Crystal record: InGa2SbBi2 (P3m1)

The starting structure is that of GaBi (F-43m), with 1/3 of the Bi replaced by Sb and 1/3 of the Ga replaced by In in one ordered arrangement.

We optimised the atoms and lattice with plane-wave r2SCAN in VASP, keeping the symmetry. For comparison we relaxed it with PBEsol (Quantum ESPRESSO) and the machine-learned potential PET-OMAD-S.

Computing times, on virtual CPUs of a shared Intel Xeon server
Method | k-points | One run
r2SCAN (VASP) | 10×10×4 | not given
r2SCAN (GPAW) | 10×10×4 | 1.8 min on 8 CPUs
PBEsol (Quantum ESPRESSO) | 10×10×4 | not given
r2SCAN+D3(BJ) (VASP) | 10×10×4 | not given
PET-OMAD-S | n/a | under 1 s on 1 CPU
One run is the wall time to compute the 6-atom cell from scratch, at fixed geometry with those k-points, plus any analysis of its bands, orbitals and charges, which differs between methods.

The density of states is a broadened average over interpolated bands, and can be 20% or more from the value at the Fermi level itself.

data_InGa2SbBi2
_symmetry_space_group_name_H-M 'P3m1'
_symmetry_Int_Tables_number 156
_cell_length_a 4.544
_cell_length_b 4.544
_cell_length_c 11.115
_cell_angle_alpha 90
_cell_angle_beta 90
_cell_angle_gamma 120
loop_
_atom_site_label
_atom_site_fract_x
_atom_site_fract_y
_atom_site_fract_z
Ga1 0 0 0.2449
Ga2 0.3333 0.6667 0.9174
In1 0.6667 0.3333 0.5874
Sb1 0.3333 0.6667 0.6779
Bi1 0 0 0.9976
Bi2 0.6667 0.3333 0.3248

Property | Method and value
Formation energy (eV/atom) | r2SCAN gives −0.095, PBEsol gives 0.011, PET-OMAD-S gives 0.013
Volume per atom (Å³) | r2SCAN gives 33.13, PBEsol gives 32.73, PET-OMAD-S gives 32.63
Bulk modulus (GPa) | PET-OMAD-S gives 40
Density of states at E_F (states/eV per atom) | r2SCAN gives 0.05, PBEsol gives 0.07

It has no band gap in r2SCAN.

At 0 K, PET-OMAD-S finds no imaginary vibration in a supercell of 24 atoms.